Relaxed structures: Ni8ZnSi2

Films of Ni8ZnSi2 were cut with (001) or (010) faces. Each has the bulk's composition, and bare surfaces. Indices refer to the conventional cell of the ordered crystal (Immm). The in-plane lattice was held at the bulk's, and all atoms relaxed.

Ni8ZnSi2 (Immm), relaxed in r2SCAN+rVV10:
{"group": "Immm", "cell": {"a": 3.659, "b": 6.21, "c": 10.534}, "sites": [["Ni", "4g", 0, 0.3032, 0], ["Ni", "4i", 0, 0, 0.15], ["Ni", "8l", 0, 0.2196, 0.3389], ["Si", "4j", 0, 0.5, 0.1914], ["Zn", "2b", 0, 0.5, 0.5]]}

The (001) surface of Ni8ZnSi2 (Immm), 15.8 Å film, relaxed in r2SCAN+rVV10:
33
Lattice="6.2095 0 0 0 3.6587 0 0 0 27.5973" pbc="T T F"
Si 0 1.829 6.611
Ni 1.293 0 6.85
Ni 4.917 0 6.85
Ni 3.105 1.829 6.893
Zn 3.105 0 8.466
Ni 1.261 1.829 8.527
Ni 4.949 1.829 8.527
Ni 3.105 1.829 10.129
Ni 1.381 0 10.219
Ni 4.829 0 10.219
Si 0 1.829 10.525
Si 3.105 0 11.79
Ni 1.733 1.829 12.1
Ni 4.477 1.829 12.1
Ni 0 0 12.203
Ni 1.879 0 13.799
Ni 4.331 0 13.799
Zn 0 1.829 13.799
Ni 0 0 15.394
Ni 1.733 1.829 15.497
Ni 4.477 1.829 15.497
Si 3.105 0 15.807
Si 0 1.829 17.072
Ni 1.381 0 17.378
Ni 4.829 0 17.378
Ni 3.105 1.829 17.468
Zn 3.105 0 19.131
Ni 1.261 1.829 19.07
Ni 4.949 1.829 19.07
Ni 1.293 0 20.747
Ni 4.917 0 20.747
Ni 3.105 1.829 20.705
Si 0 1.829 20.986

The (010) surface of Ni8ZnSi2 (Immm), 9.3 Å film, relaxed in r2SCAN:
33
Lattice="10.5793 0 0 0 3.667 0 0 0 21.9437" pbc="T T F"
Ni 1.343 1.834 6.786
Ni 9.236 1.834 6.786
Ni 0 0 6.925
Si 2.183 0 7.79
Zn 5.29 0 7.754
Si 8.396 0 7.79
Ni 3.694 1.834 7.81
Ni 6.885 1.834 7.81
Ni 0 0 9.189
Ni 1.766 1.834 9.253
Ni 8.813 1.834 9.253
Ni 3.628 0 9.582
Ni 6.951 0 9.582
Ni 5.29 1.834 9.7
Ni 1.645 0 10.972
Ni 8.935 0 10.972
Zn 0 1.834 10.972
Si 3.315 1.834 10.972
Si 7.264 1.834 10.972
Ni 5.29 1.834 12.244
Ni 3.628 0 12.362
Ni 6.951 0 12.362
Ni 1.766 1.834 12.691
Ni 8.813 1.834 12.691
Ni 0 0 12.755
Ni 3.694 1.834 14.133
Ni 6.885 1.834 14.133
Si 2.183 0 14.153
Zn 5.29 0 14.19
Si 8.396 0 14.153
Ni 0 0 15.019
Ni 1.343 1.834 15.158
Ni 9.236 1.834 15.158

The (010) surface of Ni8ZnSi2 (Immm), 9.3 Å film, relaxed in PBEsol:
33
Lattice="10.5489 0 0 0 3.6615 0 0 0 21.9437" pbc="T T F"
Ni 1.339 1.831 6.789
Ni 9.21 1.831 6.789
Ni 0 0 6.931
Zn 5.274 0 7.744
Si 2.182 0 7.797
Si 8.367 0 7.797
Ni 3.685 1.831 7.817
Ni 6.864 1.831 7.817
Ni 0 0 9.195
Ni 1.753 1.831 9.253
Ni 8.796 1.831 9.253
Ni 3.63 0 9.586
Ni 6.919 0 9.586
Ni 5.274 1.831 9.705
Ni 1.645 0 10.972
Ni 8.904 0 10.972
Zn 0 1.831 10.972
Si 3.299 1.831 10.972
Si 7.25 1.831 10.972
Ni 5.274 1.831 12.239
Ni 3.63 0 12.358
Ni 6.919 0 12.358
Ni 0 0 12.748
Ni 1.753 1.831 12.691
Ni 8.796 1.831 12.691
Si 2.182 0 14.147
Si 8.367 0 14.147
Ni 3.685 1.831 14.127
Ni 6.864 1.831 14.127
Zn 5.274 0 14.2
Ni 0 0 15.012
Ni 1.339 1.831 15.155
Ni 9.21 1.831 15.155

The (010) surface of Ni8ZnSi2 (Immm), 9.3 Å film, relaxed in r2SCAN+rVV10:
33
Lattice="10.5345 0 0 0 3.6587 0 0 0 21.9437" pbc="T T F"
Ni 1.34 1.829 6.787
Ni 9.195 1.829 6.787
Ni 0 0 6.937
Zn 5.267 0 7.75
Si 2.182 0 7.793
Si 8.353 0 7.793
Ni 3.685 1.829 7.818
Ni 6.85 1.829 7.818
Ni 0 0 9.194
Ni 1.754 1.829 9.252
Ni 8.781 1.829 9.252
Ni 3.618 0 9.587
Ni 6.916 0 9.587
Ni 5.267 1.829 9.706
Ni 1.637 0 10.972
Ni 8.898 0 10.972
Zn 0 1.829 10.972
Si 3.296 1.829 10.972
Si 7.239 1.829 10.972
Ni 5.267 1.829 12.238
Ni 3.618 0 12.357
Ni 6.916 0 12.357
Ni 0 0 12.75
Ni 1.754 1.829 12.692
Ni 8.781 1.829 12.692
Ni 3.685 1.829 14.126
Ni 6.85 1.829 14.126
Si 2.182 0 14.151
Zn 5.267 0 14.194
Si 8.353 0 14.151
Ni 0 0 15.007
Ni 1.34 1.829 15.157
Ni 9.195 1.829 15.157
